Relaxed structures: MgO

One point defect at a time was put into strained MgO: O vacancy; Mg vacancy; Li interstitial. The perfect cell has 32 atoms. Its lattice was held, and the atoms relaxed.

A neutral Li interstitial in MgO (R-3m), under -2.4% of biaxial strain in the (111) plane, 32-atom cell, spin-polarized, relaxed in PBE (VASP):
{"group": "R3m", "cell": {"a": 11.724, "c": 7.414}, "sites": [["Li", "3a", 0, 0, 0.9959], ["Mg", "3a", 0, 0, 0.7157], ["Mg", "9b", 0.0024, 0.5012, 0.7534], ["Mg", "9b", 0.084, 0.1681, 0.4123], ["Mg", "9b", 0.189, 0.0945, 0.0958], ["Mg", "18c", 0.0866, 0.4172, 0.4177], ["O", "3a", 0, 0, 0.2401], ["O", "9b", 0.0036, 0.5018, 0.2508], ["O", "9b", 0.0819, 0.1637, 0.9179], ["O", "9b", 0.1678, 0.0839, 0.5775], ["O", "18c", 0.0807, 0.4134, 0.9198]]}
